Relaxed structures: Cs2O

The amount of F in strained Cs2O was varied, by putting it in place of one O atom in cells of 36, 21 and 12 atoms. In each cell the atoms and the lattice normal to the strained plane relaxed.

Cs2O (R-3m), under +2% of biaxial strain in the (0001) plane, relaxed in PBEsol (VASP):
{"group": "R-3m", "cell": {"a": 4.207, "c": 20.277}, "sites": [["Cs", "6c", 0, 0, 0.2605], ["O", "3a", 0, 0, 0]]}

Cs2O (R-3m), under +2% of biaxial strain in the (0001) plane, relaxed in LDA (GPAW) (doubtful: it relaxed to a cell whose proportions differ from the given one's by over 8%):
{"group": "R-3m", "cell": {"a": 4.207, "c": 18.15}, "sites": [["Cs", "6c", 0, 0, 0.2549], ["O", "3a", 0, 0, 0]]}

F substituting for O in Cs2O (R-3m), under +2% of biaxial strain in the (0001) plane, 8.33% F, spin-polarized, relaxed in PBEsol (VASP):
{"group": "C2/m", "cell": {"a": 20.368, "b": 12.622, "c": 14.575, "beta": 126.37}, "sites": [["Cs", "4i", 0.0894, 0.5, 0.1573], ["Cs", "4i", 0.0915, 0.5, 0.6586], ["Cs", "4i", 0.0923, 0, 0.4116], ["Cs", "4i", 0.0923, 0, 0.902], ["Cs", "8j", 0.09, 0.3341, 0.4089], ["Cs", "8j", 0.0905, 0.1671, 0.6579], ["Cs", "8j", 0.092, 0.1745, 0.1635], ["Cs", "8j", 0.0929, 0.3345, 0.9088], ["F", "2a", 0, 0, 0], ["O", "2c", 0, 0, 0.5], ["O", "4g", 0, 0.329, 0], ["O", "4h", 0, 0.3326, 0.5], ["O", "4i", 0, 0.5, 0.2492], ["O", "8j", 0.0001, 0.1642, 0.7541]]}

F substituting for O in Cs2O (R-3m), under +2% of biaxial strain in the (0001) plane, 14.3% F, spin-polarized, relaxed in PBEsol (VASP):
{"group": "R-3", "cell": {"a": 11.132, "c": 25.966}, "sites": [["Cs", "6c", 0, 0, 0.2774], ["Cs", "18f", 0.0477, 0.2383, 0.3917], ["Cs", "18f", 0.05, 0.2484, 0.9414], ["F", "3a", 0, 0, 0], ["O", "18f", 0.051, 0.2434, 0.6663]]}

F substituting for O in Cs2O (R-3m), under +2% of biaxial strain in the (0001) plane, 14.3% F, spin-polarized, relaxed in LDA (CP2K) (doubtful: it relaxed to a cell whose proportions differ from the given one's by over 8%):
{"group": "R-3", "cell": {"a": 11.132, "c": 21.716}, "sites": [["Cs", "6c", 0, 0, 0.2674], ["Cs", "18f", 0.0483, 0.238, 0.4021], ["Cs", "18f", 0.0495, 0.2478, 0.932], ["F", "3a", 0, 0, 0], ["O", "18f", 0.0499, 0.242, 0.6662]]}

F substituting for O in Cs2O (R-3m), under +2% of biaxial strain in the (0001) plane, 25% F, spin-polarized, relaxed in PBEsol (VASP):
{"group": "R-3m", "cell": {"a": 8.415, "c": 26.46}, "sites": [["Cs", "6c", 0, 0, 0.2732], ["Cs", "18h", 0.013, 0.5065, 0.2764], ["F", "3a", 0, 0, 0], ["O", "9e", 0, 0.5, 0]]}

F substituting for O in Cs2O (R-3m), under +2% of biaxial strain in the (0001) plane, 25% F, spin-polarized, relaxed in LDA (GPAW) (doubtful: it relaxed to a cell whose proportions differ from the given one's by over 8%):
{"group": "R-3m", "cell": {"a": 8.415, "c": 24.394}, "sites": [["Cs", "6c", 0, 0, 0.27], ["Cs", "18h", 0.0122, 0.5061, 0.2739], ["F", "3a", 0, 0, 0], ["O", "9e", 0, 0.5, 0]]}
